Relaxed structures: SrAg2AlSe4

In SrAg2AlSe4, a fraction x of the Ag atoms was replaced by Li. Every composition used one cell of 16 atoms with 4 of these sites, and the atoms and the lattice relaxed.

SrLiAgAlSe4 (C2), relaxed in PBEsol (GPAW):
{"group": "C2", "cell": {"a": 9.839, "b": 7.791, "c": 6.957, "beta": 134.99}, "sites": [["Ag", "2a", 0, 0.7499, 0], ["Al", "2b", 0, 0.5, 0.5], ["Li", "2a", 0, 0.2499, 0], ["Se", "4c", 0.2017, 0.3288, 0.9034], ["Se", "4c", 0.2017, 0.6713, 0.5001], ["Sr", "2b", 0, 0, 0.5]]}

SrLi2AlSe4 (I222), relaxed in PBEsol (GPAW):
{"group": "I222", "cell": {"a": 6.944, "b": 6.947, "c": 7.668}, "sites": [["Al", "2d", 0, 0.5, 0], ["Li", "4i", 0, 0, 0.25], ["Se", "8k", 0.2049, 0.295, 0.1665], ["Sr", "2b", 0, 0.5, 0.5]]}
